Computed properties of LaY (R-3m)

This crystal was built from CeY (R-3m; itself made from Ce by substitution) by replacing Ce by La.

How was it computed?
PBE: plane-wave DFT (GPAW), gave the structure
PET-OMat-S: machine-learned potential, relaxed for itself
r2SCAN: meta-GGA DFT (VASP), at the PBE geometry

Computing times, on virtual CPUs of a shared server
Method | k-points | One run
PBE (GPAW) | 13×13×13 | 3.3 min on 4 CPUs
r2SCAN (VASP) | 13×13×13 | not given
PET-OMat-S | n/a | under 1 s on 1 CPU
One run is the wall time to compute the 2-atom cell from scratch, at fixed geometry with those k-points, plus any analysis of its bands, orbitals and charges, which differs between methods.

The density of states is a broadened average over interpolated bands, and can be 20% or more from the value at the Fermi level itself. The Fermi velocity is from interpolated bands, which at times puts it 10 to 20% too low.

Where are the atoms?
The crystal is trigonal, R-3m (No. 166, hexagonal axes), with a = 3.680 Å, c = 17.638 Å. Its sites are Y 3a (0, 0, 0); La 3b (0, 0, 1/2).

What does the calculation predict?
Property | PBE | PET-OMat-S | r2SCAN
Formation energy (eV/atom) | 0.007 | 0.008 | n/a
Volume per atom (Å³) | 34.48 | 34.47 | n/a
Bulk modulus (GPa) | n/a | 30 | n/a
Density of states at E_F (states/eV per atom) | 1.29 | n/a | 1.14
Mean Fermi velocity (10⁵ m/s) | 3.3 | n/a | 3.7

It has no band gap in PBE, and the states at the Fermi level are mainly Y d and La d.

What is known of its stability?
At 0 K, PET-OMat-S finds no imaginary vibration in a supercell of 64 atoms.